Computed properties of Cd2SnGeAs4 (P1)

This crystal was derived from CdSiAs2 (I-42d) by replacing 50% of the Si by Ge in an ordered pattern, then replacing Si by Sn, then rearranging the Ge and Cd atoms into a pattern of space group P1.

Method
The geometry is from r2SCAN (VASP, 500 eV cutoff). Values from PBEsol (VASP) and the machine-learned potential PET-OMat-S follow a separate relaxation.

Computing times, on virtual CPUs of a shared Intel Xeon server
Method | k-points | One run
r2SCAN (VASP) | 5×5×4 | 4.2 min on 16 CPUs
PBEsol (VASP) | 5×5×4 | 3.7 min on 8 CPUs
LAK (VASP) | 5×5×4 | 8.1 min on 6 CPUs
PET-OMat-S | n/a | under 1 s on 1 CPU
One run is the wall time to compute the 16-atom cell from scratch, at fixed geometry with those k-points, plus any analysis of its bands, orbitals and charges, which differs between methods.

The density of states is a broadened average over interpolated bands, and can be 20% or more from the value at the Fermi level itself.

Properties
Formation energy (eV/atom): r2SCAN gives −0.115, PBEsol gives −0.014, PET-OMat-S gives −0.055
Volume per atom (Å³): r2SCAN gives 27.15, PBEsol gives 26.80, PET-OMat-S gives 28.28
Bulk modulus (GPa): PET-OMat-S gives 46
Density of states within 0.4 eV of E_F (states/eV per atom): r2SCAN gives 0.14, PBEsol gives 0.18

It has no band gap in r2SCAN.

Stability
At 0 K, PET-OMat-S finds no imaginary vibration at the zone centre. In r2SCAN another ordering, of space group C2, lies 60 meV/atom lower.

Structure
The crystal is triclinic (P1). Its primitive cell in extended XYZ format, in Å:
16
Lattice="-2.9925 2.9965 5.9997 2.9978 -3.0022 6.0059 6.0317 6.0401 -0.0004" pbc="T T T"
Ge 0.023 2.924 9.034
Ge -2.923 2.964 6.035
Cd 6.04 3.114 9.006
Cd -0.028 3.029 3.087
Cd 3.048 5.988 8.903
Cd 2.952 3.032 5.992
Sn -0.039 0.061 6.125
Sn 3.075 2.958 11.88
As 4.394 1.444 4.406
As -1.548 1.563 4.581
As 1.462 1.576 7.613
As 4.555 4.641 1.404
As 1.506 1.395 1.578
As 4.55 4.479 7.436
As 1.594 -1.497 4.552
As 1.582 4.521 4.402